Hexagonal LaPdTe from first principles

The starting structure is a calculated one from the Alexandria database (agm001266157).

We optimised the atoms and lattice with plane-wave r2SCAN in our DFT code, keeping the symmetry. For comparison we relaxed it with the hybrid HSE06 (our DFT code).

Computing times, on virtual CPUs of a shared AMD EPYC server
Method | k-points | One run
r2SCAN (our DFT code) | 9×9×9 | 25 s on 1 CPU
r2SCAN (VASP) | 9×9×9 | not given
r2SCAN+rVV10 (VASP) | 9×9×9 | not given
HSE06 (our DFT code) | 7×7×7 | 52 s on 2 CPUs
HSE12 (our DFT code) | 7×7×7 | 69 s on 2 CPUs
RPA@r2SCAN (VASP) | n/a | not given
One run is the wall time to compute the 3-atom cell from scratch, at fixed geometry with those k-points, plus any analysis of its bands, orbitals and charges, which differs between methods. The RPA's time for a cell covers about twenty starts of its program, on the primitive cell and several k-meshes, which count as one run.

The plasma energy is the unscreened one, from the bands' slopes on the Fermi surface, which was sampled on a fine grid of its own, and not on the k-mesh. It is not the plasmon's energy, which is shifted by transitions between bands. Among metals that have been measured, Drude fits to optical data mostly come within 10% of such values for simple and noble metals. They are up to about 40% lower for transition metals and their compounds, and lower still for strongly correlated ones. The mean over directions is a root mean square. The product ρλ of resistivity and mean free path follows from the Fermi surface alone, which was sampled on a fine grid of its own, and not on the k-mesh. It assumes one mean free path λ for all electrons, and gives neither ρ nor λ by itself. The smaller it is, the less resistivity a thin film's or wire's surfaces add. As a guide to real films it is rough: among metals that have been measured, fits to resistivity against thickness match it for some, and are larger for most, at times tenfold. The mean over directions is a harmonic one, and can be far from the value in any one direction: here the values in the basal plane and along c differ by a factor of up to 2.6. HSE06 tends to make a metal's bands too wide and its moments too large, so a GGA is often nearer to measurement.

The crystal is hexagonal (P-6m2). Its primitive cell in POSCAR format:
LaPdTe
1.0
4.5723 0 0
-2.2862 3.9598 0
0 0 4.2375
Pd Te La
1 1 1
Direct
0.3333 0.6667 0.5
0.6667 0.3333 0.5
0 0 0

At 0 K, r2SCAN finds no imaginary vibration at the zone centre, though PBEsol in our DFT code finds an imaginary vibration in a supercell of 81 atoms, which may only come from too few k-points. The RPA's numerical error is about 5 meV per atom in a crystal with a clear gap and 15 in one without, or at times three times that, so it doesn't resolve smaller differences. In RPA@r2SCAN (VASP), at the r2SCAN geometry, this crystal's formation energy from the elements is −1.244 eV/atom.

Method | Formation energy (eV/atom) | Volume per atom (Å³) | Drude plasma energy (mean over directions), in eV | Resistivity times mean free path, ρλ (mean over directions), in 10⁻¹⁶ Ω m²
r2SCAN | −1.288 | 25.57 | 3.28 | 16.5
HSE06 | −1.425 | 25.29 | n/a | n/a

It has no band gap in r2SCAN. It has none in HSE06 or HSE12 either.